Relaxed structures: Ca2Si

In Ca2Si, one Ca atom in 16 (4-fold site) was replaced by Na or Co. All runs used one cell of 24 atoms, in which the atoms and the lattice relaxed.

Na substituting for Ca (4-fold site) in Ca2Si (Pnma), 1 in 16, relaxed in PBEsol (Quantum ESPRESSO):
24
Lattice="4.808 -7.2579 0.0163 4.808 7.2579 -0.0163 -4.808 -0.0188 8.9984" pbc="T T T"
Ca 5.99 4.807 0.634
Ca 6.03 -2.451 0.651
Si 1.193 1.785 0.967
Si 6.019 1.785 0.967
Ca 3.606 -0.093 1.601
Ca 8.414 -0.139 1.705
Ca 3.606 3.434 2.741
Ca 3.606 -3.771 2.816
Si 1.216 -1.877 3.556
Si 5.996 -1.877 3.556
Ca 1.195 1.183 3.842
Ca 6.017 1.183 3.842
Ca -1.202 -1.358 5.155
Ca 3.606 -1.09 5.165
Si -1.202 1.737 5.446
Si 3.606 1.928 5.393
Ca 1.313 -3.515 6.224
Ca 1.091 3.743 6.208
Ca -3.426 0.167 7.352
Ca 1.022 0.167 7.352
Si 3.606 -1.656 8.041
Si -1.202 -1.918 8.071
Ca 3.606 2.303 8.302
Na -1.202 2.555 8.376

Co substituting for Ca (4-fold site) in Ca2Si (Pnma), 1 in 16, spin-polarized, relaxed in PBEsol (Quantum ESPRESSO):
24
Lattice="4.7834 -7.4846 -0.1371 4.7834 7.4846 0.1371 -4.7834 0.1667 8.5673" pbc="T T T"
Ca 5.927 -2.577 0.617
Si 1.575 2.026 0.645
Si 5.6 2.026 0.645
Ca 6.031 4.907 0.754
Ca 8.371 -0.299 1.438
Ca 3.588 -0.067 1.504
Ca 3.588 3.584 2.543
Ca 3.588 -3.598 2.852
Si 1.254 -1.694 3.375
Si 5.922 -1.694 3.375
Ca 1.117 1.34 3.573
Ca 6.058 1.34 3.573
Ca -1.196 -1.384 4.853
Ca 3.588 -0.911 5.071
Si 3.588 2.03 5.154
Si -1.196 1.984 5.507
Ca 1.328 -3.578 5.975
Ca 1.064 3.907 6.112
Ca -3.258 0.342 6.966
Ca 0.866 0.342 6.966
Si 3.588 -2.182 7.736
Si -1.196 -1.89 7.672
Ca -1.196 -4.854 7.887
Co -1.196 2.9 8.014
